Relaxed structures: Ti2MoN3

Hydrostatic pressure was applied to Ti2MoN3. The atoms and the lattice relaxed at each pressure.

Ti2MoN3 (P-3m1), at 1.5 GPa, relaxed in PBEsol (Quantum ESPRESSO):
{"group": "P-3m1", "cell": {"a": 2.951, "c": 7.483}, "sites": [["Mo", "1b", 0, 0, 0.5], ["N", "1a", 0, 0, 0], ["N", "2d", "1/3", "2/3", 0.6768], ["Ti", "2d", "1/3", "2/3", 0.1602]]}

Ti2MoN3 (P-3m1), at 3 GPa, relaxed in PBEsol (Quantum ESPRESSO):
{"group": "P-3m1", "cell": {"a": 2.946, "c": 7.473}, "sites": [["Mo", "1b", 0, 0, 0.5], ["N", "1a", 0, 0, 0], ["N", "2d", "1/3", "2/3", 0.6769], ["Ti", "2d", "1/3", "2/3", 0.1601]]}

Ti2MoN3 (P-3m1), at 4.5 GPa, relaxed in PBEsol (Quantum ESPRESSO):
{"group": "P-3m1", "cell": {"a": 2.941, "c": 7.463}, "sites": [["Mo", "1b", 0, 0, 0.5], ["N", "1a", 0, 0, 0], ["N", "2d", "1/3", "2/3", 0.677], ["Ti", "2d", "1/3", "2/3", 0.1601]]}
